Relaxed structures: Fe2CoAl4

In Fe2CoAl4, one Al atom in 16 was replaced by Ni, In or Sn. All runs used one cell of 28 atoms, in which the atoms and the lattice relaxed.

Fe2CoAl4 (I4/mmm), relaxed in HSE06:
{"group": "I4/mmm", "cell": {"a": 5.588, "c": 5.645}, "sites": [["Al", "8f", 0.25, 0.25, 0.25], ["Co", "2a", 0, 0, 0], ["Fe", "4c", 0, 0.5, 0]]}

Ni substituting for Al in Fe2CoAl4 (I4/mmm), 1 in 16, relaxed in r2SCAN:
{"group": "C2/m", "cell": {"a": 13.819, "b": 7.929, "c": 7.936, "beta": 125.05}, "sites": [["Al", "2a", 0, 0, 0], ["Al", "2c", 0, 0, 0.5], ["Al", "2d", 0, 0.5, 0.5], ["Al", "4e", 0.25, 0.25, 0], ["Al", "4f", 0.25, 0.25, 0.5], ["Al", "4i", 0.2431, 0.5, 0.2508], ["Al", "4i", 0.2476, 0.5, 0.7452], ["Al", "8j", 0.0041, 0.2608, 0.252], ["Co", "4i", 0.1243, 0, 0.374], ["Co", "4i", 0.125, 0.5, 0.877], ["Fe", "8j", 0.1237, 0.25, 0.1221], ["Fe", "8j", 0.1253, 0.248, 0.6263], ["Ni", "2b", 0, 0.5, 0]]}

Ni substituting for Al in Fe2CoAl4 (I4/mmm), 1 in 16, relaxed in PBEsol:
{"group": "C2/m", "cell": {"a": 13.79, "b": 7.928, "c": 7.934, "beta": 125.12}, "sites": [["Al", "2a", 0, 0, 0], ["Al", "2b", 0, 0.5, 0], ["Al", "2c", 0, 0, 0.5], ["Al", "4e", 0.25, 0.25, 0], ["Al", "4f", 0.25, 0.25, 0.5], ["Al", "4i", 0.2432, 0.5, 0.7358], ["Al", "4i", 0.2486, 0.5, 0.2495], ["Al", "8j", 0.004, 0.261, 0.2561], ["Co", "4i", 0.1244, 0, 0.3747], ["Co", "4i", 0.125, 0.5, 0.8731], ["Fe", "8j", 0.1236, 0.2504, 0.6247], ["Fe", "8j", 0.1253, 0.2483, 0.1245], ["Ni", "2d", 0, 0.5, 0.5]]}

Ni substituting for Al in Fe2CoAl4 (I4/mmm), 1 in 16, relaxed in HSE06:
{"group": "C2/m", "cell": {"a": 13.755, "b": 7.87, "c": 7.891, "beta": 124.97}, "sites": [["Al", "2a", 0, 0, 0], ["Al", "2c", 0, 0, 0.5], ["Al", "2d", 0, 0.5, 0.5], ["Al", "4e", 0.25, 0.25, 0], ["Al", "4f", 0.25, 0.25, 0.5], ["Al", "4i", 0.2381, 0.5, 0.2511], ["Al", "4i", 0.2418, 0.5, 0.7303], ["Al", "8j", 0.0074, 0.2668, 0.2539], ["Co", "4i", 0.1235, 0, 0.3735], ["Co", "4i", 0.1273, 0.5, 0.8781], ["Fe", "8j", 0.1242, 0.2452, 0.1202], ["Fe", "8j", 0.1254, 0.246, 0.6275], ["Ni", "2b", 0, 0.5, 0]]}

In substituting for Al in Fe2CoAl4 (I4/mmm), 1 in 16, relaxed in r2SCAN:
{"group": "C2/m", "cell": {"a": 13.873, "b": 8.034, "c": 7.977, "beta": 124.64}, "sites": [["Al", "2a", 0, 0, 0], ["Al", "2b", 0, 0.5, 0], ["Al", "2c", 0, 0, 0.5], ["Al", "4e", 0.25, 0.25, 0], ["Al", "4f", 0.25, 0.25, 0.5], ["Al", "4i", 0.2454, 0, 0.24], ["Al", "4i", 0.2491, 0.5, 0.25], ["Al", "8j", 0.0031, 0.242, 0.755], ["Co", "4i", 0.1262, 0, 0.3755], ["Co", "4i", 0.1275, 0.5, 0.8838], ["Fe", "8j", 0.1246, 0.2506, 0.1263], ["Fe", "8j", 0.1277, 0.2445, 0.6267], ["In", "2d", 0, 0.5, 0.5]]}

In substituting for Al in Fe2CoAl4 (I4/mmm), 1 in 16, relaxed in PBEsol:
{"group": "C2/m", "cell": {"a": 13.847, "b": 8.027, "c": 7.972, "beta": 124.71}, "sites": [["Al", "2a", 0, 0, 0], ["Al", "2b", 0, 0.5, 0], ["Al", "2c", 0, 0, 0.5], ["Al", "4e", 0.25, 0.25, 0], ["Al", "4f", 0.25, 0.25, 0.5], ["Al", "4i", 0.2459, 0, 0.2409], ["Al", "4i", 0.2488, 0.5, 0.2504], ["Al", "8j", 0.0028, 0.2429, 0.7544], ["Co", "4i", 0.126, 0, 0.3754], ["Co", "4i", 0.1275, 0.5, 0.884], ["Fe", "8j", 0.1246, 0.2504, 0.1261], ["Fe", "8j", 0.1278, 0.2445, 0.6267], ["In", "2d", 0, 0.5, 0.5]]}

In substituting for Al in Fe2CoAl4 (I4/mmm), 1 in 16, relaxed in HSE06:
{"group": "C2/m", "cell": {"a": 13.798, "b": 7.986, "c": 7.926, "beta": 124.57}, "sites": [["Al", "2a", 0, 0, 0], ["Al", "2b", 0, 0.5, 0], ["Al", "2c", 0, 0, 0.5], ["Al", "4e", 0.25, 0.25, 0], ["Al", "4f", 0.25, 0.25, 0.5], ["Al", "4i", 0.2457, 0, 0.2413], ["Al", "4i", 0.2489, 0.5, 0.2501], ["Al", "8j", 0.0024, 0.2429, 0.7547], ["Co", "4i", 0.126, 0, 0.3753], ["Co", "4i", 0.128, 0.5, 0.8843], ["Fe", "8j", 0.1246, 0.2503, 0.126], ["Fe", "8j", 0.1277, 0.2438, 0.6273], ["In", "2d", 0, 0.5, 0.5]]}

Sn substituting for Al in Fe2CoAl4 (I4/mmm), 1 in 16, relaxed in r2SCAN:
{"group": "C2/m", "cell": {"a": 13.882, "b": 8.023, "c": 7.982, "beta": 124.75}, "sites": [["Al", "2a", 0, 0, 0], ["Al", "2b", 0, 0.5, 0], ["Al", "2c", 0, 0, 0.5], ["Al", "4e", 0.25, 0.25, 0], ["Al", "4f", 0.25, 0.25, 0.5], ["Al", "4i", 0.2439, 0, 0.2379], ["Al", "4i", 0.2496, 0.5, 0.2506], ["Al", "8j", 0.0033, 0.2405, 0.7563], ["Co", "4i", 0.1262, 0, 0.376], ["Co", "4i", 0.1268, 0.5, 0.8817], ["Fe", "8j", 0.1249, 0.2512, 0.1265], ["Fe", "8j", 0.1268, 0.2467, 0.6257], ["Sn", "2d", 0, 0.5, 0.5]]}

Sn substituting for Al in Fe2CoAl4 (I4/mmm), 1 in 16, relaxed in PBEsol:
{"group": "C2/m", "cell": {"a": 13.858, "b": 8.017, "c": 7.977, "beta": 124.8}, "sites": [["Al", "2a", 0, 0, 0], ["Al", "2b", 0, 0.5, 0], ["Al", "2c", 0, 0, 0.5], ["Al", "4e", 0.25, 0.25, 0], ["Al", "4f", 0.25, 0.25, 0.5], ["Al", "4i", 0.2442, 0, 0.2384], ["Al", "4i", 0.2494, 0.5, 0.2508], ["Al", "8j", 0.0032, 0.2409, 0.756], ["Co", "4i", 0.1261, 0, 0.3759], ["Co", "4i", 0.1267, 0.5, 0.8819], ["Fe", "8j", 0.1249, 0.251, 0.1263], ["Fe", "8j", 0.1269, 0.2468, 0.6257], ["Sn", "2d", 0, 0.5, 0.5]]}

Sn substituting for Al in Fe2CoAl4 (I4/mmm), 1 in 16, relaxed in HSE06:
{"group": "C2/m", "cell": {"a": 13.81, "b": 7.973, "c": 7.933, "beta": 124.71}, "sites": [["Al", "2b", 0, 0.5, 0], ["Al", "2c", 0, 0, 0.5], ["Al", "2d", 0, 0.5, 0.5], ["Al", "4e", 0.25, 0.25, 0], ["Al", "4f", 0.25, 0.25, 0.5], ["Al", "4i", 0.2442, 0.5, 0.7394], ["Al", "4i", 0.2495, 0, 0.7504], ["Al", "8j", 0.0026, 0.2585, 0.256], ["Co", "4i", 0.1259, 0.5, 0.8758], ["Co", "4i", 0.127, 0, 0.3814], ["Fe", "8j", 0.125, 0.2492, 0.6261], ["Fe", "8j", 0.1265, 0.2534, 0.1261], ["Sn", "2a", 0, 0, 0]]}
